Relaxed structures: BaNi2Si

Films of BaNi2Si were cut with (10-10) or (11-20) faces. Each has the bulk's composition, and bare surfaces. Indices refer to the conventional cell of the ordered crystal (R-3m). The in-plane lattice was held at the bulk's, and all atoms relaxed.

BaNi2Si (R-3m), relaxed in PBEsol:
{"group": "R-3m", "cell": {"a": 4.01, "c": 16.471}, "sites": [["Ba", "3a", 0, 0, 0], ["Ni", "6c", 0, 0, 0.1883], ["Si", "3b", 0, 0, 0.5]]}

BaNi2Si (R-3m), relaxed in r2SCAN+rVV10:
{"group": "R-3m", "cell": {"a": 4.021, "c": 16.626}, "sites": [["Ba", "3a", 0, 0, 0], ["Ni", "6c", 0, 0, 0.1876], ["Si", "3b", 0, 0, 0.5]]}

The (10-10) surface of BaNi2Si (R-3m), 11.6 Å film, relaxed in r2SCAN:
40
Lattice="4.0352 0 0 0 16.7274 0 0 0 23.4184" pbc="T T F"
Ba 2.018 5.462 6.123
Ni 2.018 2.689 6.62
Ni 2.018 8.256 6.717
Si 2.018 13.572 6.762
Ba 0 10.87 6.954
Ni 0 13.934 7.65
Si 0 2.839 7.697
Ni 0 7.84 7.691
Ba 2.018 16.661 8.193
Ni 2.018 3.164 8.893
Si 2.018 8.37 8.918
Ni 2.018 13.524 8.972
Ba 0 5.567 9.92
Ni 0 2.405 9.967
Ni 0 8.702 9.961
Si 0 13.938 9.965
Ba 2.018 11.148 11.088
Si 2.018 2.781 11.154
Ni 2.018 7.999 11.167
Ni 2.018 14.329 11.186
Ni 0 13.55 12.233
Ba 0 0.003 12.33
Ni 0 3.152 12.251
Si 0 8.371 12.265
Ni 2.018 2.45 13.458
Ba 2.018 5.584 13.499
Ni 2.018 8.746 13.452
Si 2.018 13.941 13.454
Ni 0 14.355 14.446
Si 0 2.782 14.5
Ni 0 7.988 14.526
Ba 0 11.218 15.226
Ni 2.018 3.312 15.727
Si 2.018 8.313 15.721
Ni 2.018 13.945 15.769
Ba 2.018 0.282 16.464
Ni 0 2.895 16.701
Si 0 14.308 16.656
Ni 0 8.462 16.798
Ba 0 5.69 17.296

The (10-10) surface of BaNi2Si (R-3m), 11.6 Å film, relaxed in PBEsol:
40
Lattice="4.01 0 0 0 16.4714 0 0 0 23.4184" pbc="T T F"
Ba 2.005 5.435 6.28
Ni 2.005 2.639 6.648
Ni 2.005 8.283 6.683
Si 2.005 13.442 6.759
Ba 0 10.787 7.088
Si 0 2.84 7.729
Ni 0 7.729 7.703
Ni 0 13.796 7.664
Ba 2.005 16.443 8.309
Ni 2.005 3.168 8.913
Si 2.005 8.206 8.886
Ni 2.005 13.311 8.972
Ni 0 2.351 9.986
Ba 0 5.484 9.984
Ni 0 8.586 9.961
Si 0 13.732 9.974
Ba 2.005 10.983 11.096
Si 2.005 2.712 11.155
Ni 2.005 7.872 11.152
Ni 2.005 14.136 11.183
Ni 0 13.316 12.235
Ni 0 3.109 12.267
Si 0 8.269 12.263
Ba 0 16.469 12.323
Ba 2.005 5.497 13.434
Ni 2.005 8.63 13.433
Si 2.005 13.72 13.444
Ni 2.005 2.395 13.458
Ni 0 14.141 14.447
Si 0 2.775 14.532
Ni 0 7.813 14.506
Ba 0 11.01 15.109
Ni 2.005 3.252 15.716
Si 2.005 8.14 15.69
Ni 2.005 13.657 15.754
Ba 2.005 0.194 16.33
Ni 0 2.698 16.735
Si 0 14.01 16.659
Ni 0 8.342 16.77
Ba 0 5.546 17.138

The (10-10) surface of BaNi2Si (R-3m), 11.6 Å film, relaxed in r2SCAN+rVV10:
40
Lattice="4.0208 0 0 0 16.626 0 0 0 23.4184" pbc="T T F"
Ba 2.01 5.427 6.157
Ni 2.01 2.646 6.628
Ni 2.01 8.22 6.717
Si 2.01 13.51 6.765
Ba 0 10.813 7.004
Si 0 2.823 7.706
Ni 0 7.783 7.707
Ni 0 13.863 7.661
Ba 2.01 16.562 8.253
Ni 2.01 3.157 8.893
Si 2.01 8.311 8.919
Ni 2.01 13.424 8.976
Ba 0 5.532 9.939
Ni 0 2.379 9.97
Ni 0 8.655 9.968
Si 0 13.852 9.971
Si 2.01 2.755 11.148
Ba 2.01 11.08 11.092
Ni 2.01 7.946 11.17
Ni 2.01 14.251 11.183
Ni 0 3.138 12.249
Ni 0 13.459 12.236
Ba 0 0.004 12.326
Si 0 8.329 12.27
Ni 2.01 8.705 13.448
Si 2.01 13.858 13.448
Ni 2.01 2.429 13.45
Ba 2.01 5.552 13.48
Ni 0 14.286 14.443
Si 0 2.773 14.5
Ni 0 7.927 14.525
Ba 0 11.148 15.166
Ni 2.01 3.301 15.711
Si 2.01 8.261 15.713
Ni 2.01 13.847 15.757
Ba 2.01 0.272 16.415
Ni 0 2.864 16.702
Si 0 14.2 16.653
Ni 0 8.438 16.791
Ba 0 5.657 17.261

The (11-20) surface of BaNi2Si (R-3m), 12.0 Å film, relaxed in r2SCAN:
24
Lattice="6.0429 0.0198 0 -2.7156 6.44 0 0 0 23.0251" pbc="T T F"
Ba -1.358 3.22 5.827
Si 3.021 0.01 6.613
Ni 1.982 2.071 6.589
Ni 1.345 4.389 6.589
Ba 0 0 8.225
Si 1.664 3.23 8.531
Ni 2.946 1.23 8.573
Ni 0.381 5.23 8.573
Si 3.021 0.01 10.528
Ni 1.783 2.017 10.517
Ba -1.358 3.22 10.453
Ni 1.544 4.442 10.517
Ni 2.902 1.222 12.509
Si 1.664 3.23 12.497
Ni 0.426 5.237 12.509
Ba 0 0 12.573
Si 3.021 0.01 14.494
Ni 1.739 2.01 14.452
Ni 1.588 4.45 14.452
Ba -1.358 3.22 14.8
Ni 2.703 1.169 16.436
Si 1.664 3.23 16.412
Ni 0.624 5.291 16.436
Ba 0 0 17.198

The (11-20) surface of BaNi2Si (R-3m), 12.0 Å film, relaxed in PBEsol:
24
Lattice="5.9586 0 0 -2.6986 6.3998 0 0 0 23.0251" pbc="T T F"
Ba -1.349 3.2 5.957
Si 2.979 0 6.638
Ni 1.916 2.035 6.605
Ni 1.344 4.365 6.605
Ba 0 0 8.283
Si 1.63 3.2 8.543
Ni 2.927 1.226 8.586
Ni 0.333 5.174 8.586
Si 2.979 0 10.529
Ni 1.731 1.987 10.523
Ba -1.349 3.2 10.476
Ni 1.529 4.413 10.523
Ba 0 0 12.549
Ni 2.879 1.213 12.502
Si 1.63 3.2 12.496
Ni 0.381 5.187 12.502
Ni 1.682 1.974 14.439
Ni 1.578 4.425 14.439
Si 2.979 0 14.482
Ba -1.349 3.2 14.742
Ni 2.693 1.165 16.42
Si 1.63 3.2 16.387
Ni 0.567 5.235 16.42
Ba 0 0 17.068

The (11-20) surface of BaNi2Si (R-3m), 12.0 Å film, relaxed in r2SCAN+rVV10:
24
Lattice="6.0085 0.0143 0 -2.7059 6.417 0 0 0 23.0251" pbc="T T F"
Ba -1.353 3.209 5.857
Si 3.004 0.007 6.619
Ni 1.956 2.057 6.598
Ni 1.346 4.375 6.598
Ba 0 0 8.254
Si 1.651 3.216 8.538
Ni 2.936 1.227 8.578
Ni 0.367 5.205 8.578
Si 3.004 0.007 10.529
Ni 1.765 2.004 10.519
Ba -1.353 3.209 10.46
Ni 1.538 4.427 10.519
Ni 2.891 1.218 12.506
Si 1.651 3.216 12.496
Ni 0.412 5.213 12.506
Ba 0 0 12.565
Ni 1.72 1.996 14.447
Ni 1.583 4.435 14.447
Si 3.004 0.007 14.487
Ba -1.353 3.209 14.771
Ni 2.699 1.166 16.427
Si 1.651 3.216 16.406
Ni 0.604 5.265 16.427
Ba 0 0 17.168
